Relaxed structures: Sc2InN3

In Sc2InN3, every Sc atom was replaced by Al, Ga, Y or Bi. Each began in the structure of Sc2InN3, and the atoms and the lattice relaxed within its symmetry.

Al2InN3 (P-3m1), relaxed in LDA (VASP):
{"group": "P-3m1", "cell": {"a": 2.981, "c": 14.813}, "sites": [["Al", "2c", 0, 0, 0.2331], ["Al", "2d", "1/3", "2/3", 0.9223], ["In", "2d", "1/3", "2/3", 0.4052], ["N", "1a", 0, 0, 0], ["N", "1b", 0, 0, 0.5], ["N", "2d", "1/3", "2/3", 0.1552], ["N", "2d", "1/3", "2/3", 0.6928]]}

Ga2InN3 (P-3m1), relaxed in LDA (VASP):
{"group": "P-3m1", "cell": {"a": 3.062, "c": 15.082}, "sites": [["Ga", "2c", 0, 0, 0.2377], ["Ga", "2d", "1/3", "2/3", 0.9208], ["In", "2d", "1/3", "2/3", 0.4083], ["N", "1a", 0, 0, 0], ["N", "1b", 0, 0, 0.5], ["N", "2d", "1/3", "2/3", 0.1583], ["N", "2d", "1/3", "2/3", 0.6855]]}

Y2InN3 (P-3m1), relaxed in LDA (VASP):
{"group": "P-3m1", "cell": {"a": 3.38, "c": 16.28}, "sites": [["In", "2d", "1/3", "2/3", 0.4195], ["N", "1a", 0, 0, 0], ["N", "1b", 0, 0, 0.5], ["N", "2d", "1/3", "2/3", 0.1718], ["N", "2d", "1/3", "2/3", 0.6607], ["Y", "2c", 0, 0, 0.2582], ["Y", "2d", "1/3", "2/3", 0.9141]]}

Bi2InN3 (P-3m1), unstable to distortion according to a learned potential, relaxed in LDA (VASP):
{"group": "P-3m1", "cell": {"a": 3.47, "c": 17.123}, "sites": [["Bi", "2c", 0, 0, 0.2628], ["Bi", "2d", "1/3", "2/3", 0.9123], ["In", "2d", "1/3", "2/3", 0.4249], ["N", "1a", 0, 0, 0], ["N", "1b", 0, 0, 0.5], ["N", "2d", "1/3", "2/3", 0.1759], ["N", "2d", "1/3", "2/3", 0.6473]]}

Y2InN3 (P-3m1), held on the lattice of Sc2InN3, relaxed in LDA (VASP):
{"group": "P-3m1", "cell": {"a": 3.186, "c": 15.513}, "sites": [["In", "2d", "1/3", "2/3", 0.42], ["N", "1a", 0, 0, 0], ["N", "1b", 0, 0, 0.5], ["N", "2d", "1/3", "2/3", 0.1724], ["N", "2d", "1/3", "2/3", 0.6589], ["Y", "2c", 0, 0, 0.2591], ["Y", "2d", "1/3", "2/3", 0.9138]]}
